Hexagonal GdZnPb from first principles

This crystal was modelled from GdCuPb (P63/mmc) by replacing Cu by Zn.

Structure relaxed by PBE in the program VASP. Relaxed separately: the machine-learned potential SevenNet-l3i5.

Computing times, on virtual CPUs of a shared server
Method | k-points | One run
PBE (VASP) | 9×9×5 | 2.3 min on 16 CPUs
SevenNet-l3i5 | n/a | under 1 s on 1 CPU
One run is the wall time to compute the 6-atom cell from scratch, at fixed geometry with those k-points, plus any analysis of its bands, orbitals and charges, which differs between methods.

A machine-learned potential finds that this structure, once disturbed, distorts and gains at least 7 meV per atom. The density of states is a broadened average over interpolated bands, and can be 20% or more from the value at the Fermi level itself. The orbitals' densities at the program's own Fermi level add up to more than the PBE density of states. Two such values in three are over 10% too low, and some by half. PBE: Without U the 4f levels lie too near the Fermi level. The spins were started parallel, and another order may lie lower.

Property | PBE | SevenNet-l3i5
Formation energy (eV/atom) | −0.350 | −0.356
Spin moment per atom (μB) | 2.40 | n/a
Volume per atom (Å³) | 24.76 | 25.08
Bulk modulus (GPa) | n/a | 52
Density of states at E_F (states/eV per atom) | 0.85 | n/a

It has no band gap in PBE, and the states at the Fermi level are mainly Gd f.

At 0 K, SevenNet-l3i5 finds it unstable, with imaginary vibration at the zone centre (down to 90i cm⁻¹).

Hexagonal, P63/mmc (No. 194), with a = 4.884 Å, c = 7.190 Å
Zn 2c (1/3, 2/3, 1/4)
Gd 2a (0, 0, 0)
Pb 2d (2/3, 1/3, 1/4)